Relaxed structures: PtNiSi2

Films of PtNiSi2 with (010) faces were cut to different thicknesses. Each has the bulk's composition, and bare surfaces. Indices refer to the conventional cell of the ordered crystal (Pmc21). The in-plane lattice was held at the bulk's, and all atoms relaxed.

The (010) surface of PtNiSi2 (Pmc21), 5.8 Å film, relaxed in PBEsol:
8
Lattice="5.3729 0 0 0 3.4296 0 0 0 17.9789" pbc="T T F"
Pt 2.516 0 6.737
Si 0.992 1.715 7.151
Si 4.47 0 8.026
Ni 2.768 1.715 8.744
Ni 0.081 1.715 9.235
Si 1.784 0 9.953
Si 3.679 1.715 10.828
Pt 5.202 0 11.242

The (010) surface of PtNiSi2 (Pmc21), 5.8 Å film, relaxed in r2SCAN+rVV10:
8
Lattice="5.3736 0 0 0 3.4281 0 0 0 17.9789" pbc="T T F"
Pt 2.521 0 6.725
Si 0.999 1.714 7.146
Si 4.488 0 7.975
Ni 2.74 1.714 8.765
Ni 0.053 1.714 9.214
Si 1.801 0 10.004
Si 3.685 1.714 10.833
Pt 5.207 0 11.254

The (010) surface of PtNiSi2 (Pmc21), 11.6 Å film, relaxed in PBEsol:
16
Lattice="5.3729 0 0 0 3.4296 0 0 0 23.7631" pbc="T T F"
Pt 2.48 0 6.751
Si 0.936 1.715 7.157
Si 4.462 0 8.018
Ni 2.765 1.715 8.713
Ni 0.051 1.715 9.293
Si 1.721 0 9.811
Si 3.671 1.715 10.782
Pt 0.034 0 11.499
Pt 2.72 0 12.264
Si 0.984 1.715 12.981
Si 4.407 0 13.953
Ni 2.737 1.715 14.47
Ni 0.078 1.715 15.051
Si 1.776 0 15.745
Si 3.623 1.715 16.606
Pt 5.166 0 17.012

The (010) surface of PtNiSi2 (Pmc21), 11.6 Å film, relaxed in r2SCAN+rVV10:
16
Lattice="5.3736 0 0 0 3.4281 0 0 0 23.7631" pbc="T T F"
Pt 2.489 0 6.729
Si 0.939 1.714 7.135
Si 4.478 0 7.97
Ni 2.745 1.714 8.713
Ni 0.039 1.714 9.27
Si 1.723 0 9.824
Si 3.671 1.714 10.771
Pt 0.037 0 11.503
Pt 2.723 0 12.26
Si 0.984 1.714 12.993
Si 4.41 0 13.939
Ni 2.726 1.714 14.494
Ni 0.058 1.714 15.05
Si 1.792 0 15.793
Si 3.626 1.714 16.628
Pt 5.176 0 17.034

The (010) surface of PtNiSi2 (Pmc21), 17.4 Å film, relaxed in PBEsol:
24
Lattice="5.3729 0 0 0 3.4296 0 0 0 29.5474" pbc="T T F"
Pt 2.468 0 6.753
Si 0.917 1.715 7.146
Si 4.455 0 8.005
Ni 2.747 1.715 8.712
Ni 0.035 1.715 9.289
Si 1.705 0 9.802
Si 3.656 1.715 10.781
Pt 0.023 0 11.492
Pt 2.711 0 12.273
Si 0.972 1.715 12.977
Si 4.426 0 13.931
Ni 2.748 1.715 14.461
Ni 0.061 1.715 15.086
Si 1.74 0 15.616
Si 3.659 1.715 16.571
Pt 0.025 0 17.274
Pt 2.709 0 18.055
Si 0.97 1.715 18.766
Si 4.392 0 19.745
Ni 2.722 1.715 20.259
Ni 0.06 1.715 20.835
Si 1.769 0 21.542
Si 3.604 1.715 22.401
Pt 5.154 0 22.795

The (010) surface of PtNiSi2 (Pmc21), 17.4 Å film, relaxed in r2SCAN+rVV10:
24
Lattice="5.3736 0 0 0 3.4281 0 0 0 29.5474" pbc="T T F"
Pt 2.479 0 6.723
Si 0.923 1.714 7.118
Si 4.474 0 7.949
Ni 2.729 1.714 8.705
Ni 0.024 1.714 9.257
Si 1.709 0 9.809
Si 3.657 1.714 10.762
Pt 0.026 0 11.487
Pt 2.715 0 12.262
Si 0.97 1.714 12.977
Si 4.428 0 13.915
Ni 2.734 1.714 14.469
Ni 0.048 1.714 15.078
Si 1.741 0 15.632
Si 3.657 1.714 16.57
Pt 0.028 0 17.286
Pt 2.713 0 18.06
Si 0.97 1.714 18.786
Si 4.396 0 19.739
Ni 2.711 1.714 20.29
Ni 0.042 1.714 20.842
Si 1.787 0 21.598
Si 3.61 1.714 22.429
Pt 5.166 0 22.824
